Relaxed structures: BaI2

In BaI2, one I atom in 18 (4-fold site) was replaced by S, Se or Br. All runs used one cell of 27 atoms, in which the atoms and the lattice relaxed.

BaI2 (P31m), relaxed in r2SCAN (VASP):
{"group": "P31m", "cell": {"a": 9.22, "c": 5.217}, "sites": [["Ba", "1a", 0, 0, 0.4997], ["Ba", "2b", "1/3", "2/3", 0.0005], ["I", "3c", 0, 0.2569, 0.9998], ["I", "3c", 0, 0.5928, 0.4999]]}

BaI2 (P31m), relaxed in PBEsol (GPAW):
{"group": "P31m", "cell": {"a": 9.065, "c": 5.103}, "sites": [["Ba", "1a", 0, 0, 0.4996], ["Ba", "2b", "1/3", "2/3", 0.0008], ["I", "3c", 0, 0.2568, 0.9996], ["I", "3c", 0, 0.5933, 0.5]]}

S substituting for I (4-fold site) in BaI2 (P31m), 1 in 18, spin-polarized, relaxed in r2SCAN (VASP):
27
Lattice="-4.6195 -7.9584 -5.2302 4.5265 -7.8402 5.133 -9.2019 -0.0214 5.2302" pbc="T T T"
Ba -4.867 -7.53 -2.746
I -8.42 -7.849 -2.564
I -2.814 -4.612 -2.564
I -2.553 -11.537 -2.527
S -1.372 -13.584 -0.377
I -5.753 -9.969 -0.242
I -2.311 -7.982 -0.242
Ba -4.52 -13.268 -0.06
Ba -0.071 -10.7 -0.06
Ba -9.169 -10.62 -0.035
Ba -0.04 -5.35 -0.035
I -11.519 -7.96 0.131
I -5.829 -5.864 0.125
Ba -9.234 -5.309 0.058
Ba -4.607 -2.638 0.058
I -1.168 -1.984 0.131
I -7.336 -12.569 2.537
I -8.334 -8.01 2.52
Ba -4.569 -8.047 2.525
I 0.732 -7.911 2.537
I -2.717 -4.768 2.52
I -2.75 -11.196 2.55
I -7.385 -3.169 2.696
I -5.804 -5.907 5.047
I -5.847 -9.91 5.226
I -2.316 -7.872 5.226
Ba -4.77 -7.698 7.879

S substituting for I (4-fold site) in BaI2 (P31m), 1 in 18, spin-polarized, relaxed in PBEsol (GPAW):
27
Lattice="-4.5378 -7.8277 -5.1169 4.4434 -7.6962 5.0015 -9.0479 -0.016 5.1169" pbc="T T T"
Ba -4.851 -7.286 -2.743
I -2.491 -11.373 -2.487
I -8.313 -7.726 -2.488
I -2.738 -4.507 -2.488
S -1.357 -13.337 -0.4
I -5.643 -9.781 -0.304
I -2.293 -7.847 -0.304
Ba -4.465 -13.035 -0.072
Ba -0.065 -10.494 -0.072
Ba -9.087 -5.224 0.071
Ba -4.518 -2.586 0.071
I -11.322 -7.84 0.166
I -5.735 -5.753 0.158
I -1.135 -1.959 0.166
Ba -4.474 -7.938 2.441
I -7.199 -12.344 2.467
I -2.692 -11.024 2.484
I -8.17 -7.897 2.461
I 0.704 -7.781 2.467
I -2.661 -4.717 2.461
I -7.27 -3.095 2.652
I -5.7 -5.814 4.902
I -5.744 -9.723 5.11
I -2.293 -7.731 5.11
Ba -9.087 -5.283 5.067
Ba -4.467 -2.616 5.067
Ba -4.695 -7.555 7.706

Se substituting for I (4-fold site) in BaI2 (P31m), 1 in 18, spin-polarized, relaxed in r2SCAN (VASP):
27
Lattice="-4.6762 -7.9196 -5.2207 4.5516 -7.8837 5.2748 -9.1967 -0.09 5.2207" pbc="T T T"
I -2.802 -11.166 -2.643
Ba -4.724 -7.837 -2.598
I -8.482 -7.981 -2.531
I -2.72 -4.655 -2.531
I -5.846 -10.029 0.016
I -2.265 -7.962 0.016
I -11.604 -7.926 0.013
Ba -0.049 -5.241 0.01
I -1.207 -1.923 0.013
I -5.838 -5.907 0.075
Ba -9.26 -5.398 0.071
Ba -4.568 -2.689 0.071
Se -1.391 -13.609 0.412
I -2.688 -11.363 2.532
I -7.548 -12.665 2.644
I -8.424 -7.973 2.573
Ba -4.637 -7.987 2.591
I 0.87 -7.805 2.644
I -2.756 -4.7 2.573
I -7.384 -3.23 2.635
Ba -9.281 -10.779 5.165
I -5.829 -10.016 5.209
I -2.284 -7.969 5.209
I -5.817 -5.944 5.152
Ba 0.103 -5.362 5.165
Ba -4.633 -2.667 5.231
Ba -4.692 -7.892 7.864

Se substituting for I (4-fold site) in BaI2 (P31m), 1 in 18, spin-polarized, relaxed in PBEsol (GPAW):
27
Lattice="-4.6114 -7.7706 -5.0879 4.4763 -7.7532 5.1786 -9.0352 -0.1083 5.0879" pbc="T T T"
I -2.772 -10.957 -2.567
I -8.338 -7.829 -2.472
Ba -4.657 -7.692 -2.53
I -2.697 -4.573 -2.472
I -5.752 -9.851 0.015
I -11.405 -7.795 0.015
I -2.24 -7.823 0.015
I -1.194 -1.9 0.015
I -5.745 -5.807 0.1
Ba -9.108 -5.303 0.069
Ba -4.5 -2.643 0.069
Se -1.376 -13.375 0.41
I -2.632 -11.2 2.482
I -8.272 -7.85 2.532
Ba -4.556 -7.867 2.55
I -2.712 -4.64 2.532
I -7.375 -12.446 2.585
I 0.819 -7.715 2.585
I -7.268 -3.169 2.583
I -5.719 -5.853 5.047
Ba -9.111 -10.6 5.054
I -5.718 -9.841 5.13
I -2.265 -7.847 5.13
Ba -9.089 -5.262 5.1
Ba 0.089 -5.289 5.054
Ba -4.546 -2.638 5.1
Ba -4.643 -7.717 7.745

Br substituting for I (4-fold site) in BaI2 (P31m), 1 in 18, relaxed in r2SCAN (VASP):
27
Lattice="-4.6219 -7.9425 -5.2165 4.5625 -7.9025 5.2077 -9.1894 -0.0315 5.2165" pbc="T T T"
I -2.735 -11.21 -2.604
I -8.348 -7.902 -2.608
Ba -4.661 -7.874 -2.649
I -2.794 -4.695 -2.608
Br -1.217 -13.84 0.013
Ba -4.477 -13.27 -0.036
Ba -0.08 -10.732 -0.036
Ba -9.204 -10.598 -0.005
I -5.779 -10.018 -0.036
I -2.246 -7.978 -0.036
I -11.464 -7.948 -0.002
I -5.792 -5.917 0.028
Ba -9.203 -5.303 0.033
Ba -0.031 -5.302 -0.005
Ba -4.617 -2.655 0.033
I -1.196 -2.019 -0.002
I -7.43 -12.61 2.636
I -2.739 -11.204 2.591
I -8.362 -7.953 2.57
Ba -4.6 -7.98 2.598
I 0.824 -7.844 2.636
I -2.743 -4.709 2.57
I -7.349 -3.218 2.607
I -5.847 -9.953 5.245
I -2.268 -7.887 5.245
I -5.801 -5.9 5.16
Ba -4.684 -7.834 7.865

Br substituting for I (4-fold site) in BaI2 (P31m), 1 in 18, relaxed in PBEsol (GPAW):
27
Lattice="-4.5392 -7.8093 -5.1033 4.4893 -7.7757 5.0959 -9.0327 -0.0264 5.1033" pbc="T T T"
I -2.689 -11.015 -2.561
Ba -4.581 -7.737 -2.593
I -8.202 -7.773 -2.547
I -2.739 -4.619 -2.547
Br -1.192 -13.606 0.008
Ba -4.408 -13.047 -0.034
Ba -0.069 -10.541 -0.034
Ba -9.042 -10.418 -0.008
I -5.671 -9.844 -0.042
I -11.263 -7.81 0
I -2.211 -7.847 -0.042
I -5.69 -5.817 0.038
Ba -9.045 -5.209 0.029
Ba -0.029 -5.214 -0.008
Ba -4.538 -2.607 0.029
I -1.177 -1.987 0
I -2.688 -11.015 2.542
Ba -4.513 -7.854 2.544
I -8.207 -7.831 2.522
I -2.686 -4.644 2.522
I -7.272 -12.4 2.569
I 0.803 -7.738 2.569
I -7.227 -3.154 2.555
I -5.698 -5.803 5.045
I -5.739 -9.783 5.142
I -2.23 -7.757 5.142
Ba -4.603 -7.699 7.699
